Crystal record: Y4Co16B3C (P-6m2)

The starting structure is Materials Project mp-1216253.

VASP relaxed the atoms and the lattice in PBE, with PBE PAW potentials (B, C, Co, Y_sv), a 520 eV cutoff, Gaussian smearing of 0.1 eV and 6×6×2 k-points along the computed cell's own vectors. The spins are collinear and spin–orbit coupling is left out, so no moment has an orbital part. An atom's moment is the part within a sphere round it, so the atoms' moments needn't add up to the cell's. In a test, such moments on V to Ni lay typically 0.2 to 0.4 μB from measured ordered moments.

Computing times, on virtual CPUs of a shared server
Method | k-points | Work | Runs | Total CPU time
PBE (VASP) | 6×6×2 | 1 cell of 24 atoms, relaxed | 3 | 2.5 h
A total includes any relaxation, mostly from another method's geometry, and further runs for band edges, spin states, other properties or references, whose cells and meshes can differ.

The PBE formation energy is against the pure elements, each relaxed by the same method, and has no fitted corrections. In a test on known compounds, such values lay typically 0.05 eV per atom from measured enthalpies, and over 0.18 in one case of ten. It doesn't show whether the crystal is stable against other compounds.

Property | Method and value
Net spin moment of the 24-atom cell | PBE gives 14.07 μB
Formation energy | PBE gives −0.264 eV/atom
Volume | PBE gives 12.27 Å³ per atom

In PBE the state given has parallel spins, and no gap or one of under 0.1 eV. Its spins started with sizes of 2.5 μB on Co. The crystal was relaxed from a start with parallel spins. No other order was tried, so the true one is left open. The relaxation kept the symmetry of the atoms and their starting spins. Any distortions of under 0.02 Å were then averaged out.

The crystal is hexagonal (P-6m2). Its 24-atom cell in fractional coordinates:
a, b, c = 5.013, 5.013, 13.529 Å; α, β, γ = 90°, 90°, 120°
B 0.6667 0.3333 0
B 0 0 0.5
B 0 0 0
C 0.6667 0.3333 0.5
Co 0.3375 0.1688 0.6015
Co 0.3331 0.1665 0.1069
Co 0.8312 0.1688 0.6015
Co 0.8335 0.1665 0.1069
Co 0.8312 0.6625 0.6015
Co 0.8335 0.6669 0.1069
Co 0.3375 0.1688 0.3985
Co 0.3331 0.1665 0.8931
Co 0.8312 0.1688 0.3985
Co 0.8335 0.1665 0.8931
Co 0.8312 0.6625 0.3985
Co 0.8335 0.6669 0.8931
Co 0.6667 0.3333 0.7496
Co 0.6667 0.3333 0.2504
Co 0 0 0.7472
Co 0 0 0.2528
Y 0.3333 0.6667 0.7482
Y 0.3333 0.6667 0.2518
Y 0.3333 0.6667 0.5
Y 0.3333 0.6667 0

Spin moments in μB, in the same order of atoms:
PBE: −0.04 −0.03 −0.04 −0.02 0.64 0.81 0.64 0.81 0.64 0.81 0.64 0.81 0.64 0.81 0.64 0.81 1.66 1.66 1.66 1.66 −0.18 −0.18 −0.16 −0.20